Relaxed structures: MgZr2Rh

In MgZr2Rh, every Rh atom was replaced by Cu or Au. Each began in the structure of MgZr2Rh, and the atoms and the lattice relaxed within its symmetry.

MgZr2Rh (P4mm), relaxed in WC (Quantum ESPRESSO):
{"group": "P4mm", "cell": {"a": 3.233, "c": 7.361}, "sites": [["Mg", "1a", 0, 0, 0.9998], ["Rh", "1b", 0.5, 0.5, 0.2157], ["Zr", "1a", 0, 0, 0.4175], ["Zr", "1b", 0.5, 0.5, 0.6988]]}

MgZr2Rh (P4mm), relaxed in MS-B86bl (VASP):
{"group": "P4mm", "cell": {"a": 3.255, "c": 7.466}, "sites": [["Mg", "1a", 0, 0, 0.0016], ["Rh", "1b", 0.5, 0.5, 0.2155], ["Zr", "1a", 0, 0, 0.4166], ["Zr", "1b", 0.5, 0.5, 0.6982]]}

MgZr2Cu (P4mm), relaxed in PBEsol (our DFT code):
{"group": "P4mm", "cell": {"a": 3.109, "c": 7.975}, "sites": [["Cu", "1b", 0.5, 0.5, 0.2052], ["Mg", "1a", 0, 0, 0.0036], ["Zr", "1a", 0, 0, 0.4237], ["Zr", "1b", 0.5, 0.5, 0.6993]]}

MgZr2Cu (P4mm), relaxed in WC (Quantum ESPRESSO):
{"group": "P4mm", "cell": {"a": 3.109, "c": 7.98}, "sites": [["Cu", "1b", 0.5, 0.5, 0.2051], ["Mg", "1a", 0, 0, 0.0037], ["Zr", "1a", 0, 0, 0.4236], ["Zr", "1b", 0.5, 0.5, 0.6995]]}

MgZr2Cu (P4mm), relaxed in MS-B86bl (VASP):
{"group": "P4mm", "cell": {"a": 3.173, "c": 7.979}, "sites": [["Cu", "1b", 0.5, 0.5, 0.2085], ["Mg", "1a", 0, 0, 0.0047], ["Zr", "1a", 0, 0, 0.4228], ["Zr", "1b", 0.5, 0.5, 0.6958]]}

MgZr2Au (P4mm), relaxed in PBEsol (our DFT code):
{"group": "P4mm", "cell": {"a": 3.177, "c": 8.119}, "sites": [["Au", "1b", 0.5, 0.5, 0.2008], ["Mg", "1a", 0, 0, 0.9942], ["Zr", "1a", 0, 0, 0.4358], ["Zr", "1b", 0.5, 0.5, 0.7011]]}

MgZr2Au (P4mm), relaxed in WC (Quantum ESPRESSO):
{"group": "P4mm", "cell": {"a": 3.18, "c": 8.13}, "sites": [["Au", "1b", 0.5, 0.5, 0.2005], ["Mg", "1a", 0, 0, 0.9942], ["Zr", "1a", 0, 0, 0.436], ["Zr", "1b", 0.5, 0.5, 0.7012]]}

MgZr2Au (P4mm), relaxed in MS-B86bl (VASP):
{"group": "P4mm", "cell": {"a": 3.241, "c": 8.069}, "sites": [["Au", "1b", 0.5, 0.5, 0.2029], ["Mg", "1a", 0, 0, 0.9978], ["Zr", "1a", 0, 0, 0.4331], ["Zr", "1b", 0.5, 0.5, 0.6982]]}

MgZr2Au (P4mm), held on the lattice of MgZr2Rh, relaxed in r2SCAN (our DFT code):
{"group": "P4mm", "cell": {"a": 3.253, "c": 7.439}, "sites": [["Au", "1b", 0.5, 0.5, 0.1922], ["Mg", "1a", 0, 0, 0.9944], ["Zr", "1a", 0, 0, 0.4363], ["Zr", "1b", 0.5, 0.5, 0.7091]]}

MgZr2Au (P4mm), held on the lattice of MgZr2Rh, relaxed in PBEsol (our DFT code):
{"group": "P4mm", "cell": {"a": 3.228, "c": 7.353}, "sites": [["Au", "1b", 0.5, 0.5, 0.194], ["Mg", "1a", 0, 0, 0.9918], ["Zr", "1a", 0, 0, 0.437], ["Zr", "1b", 0.5, 0.5, 0.7091]]}

MgZr2Au (P4mm), held on the lattice of MgZr2Rh, relaxed in WC (Quantum ESPRESSO):
{"group": "P4mm", "cell": {"a": 3.233, "c": 7.362}, "sites": [["Au", "1b", 0.5, 0.5, 0.1937], ["Mg", "1a", 0, 0, 0.9919], ["Zr", "1a", 0, 0, 0.4372], ["Zr", "1b", 0.5, 0.5, 0.7091]]}

MgZr2Au (P4mm), held on the lattice of MgZr2Rh, relaxed in MS-B86bl (VASP):
{"group": "P4mm", "cell": {"a": 3.255, "c": 7.466}, "sites": [["Au", "1b", 0.5, 0.5, 0.1952], ["Mg", "1a", 0, 0, 0.9946], ["Zr", "1a", 0, 0, 0.435], ["Zr", "1b", 0.5, 0.5, 0.7071]]}
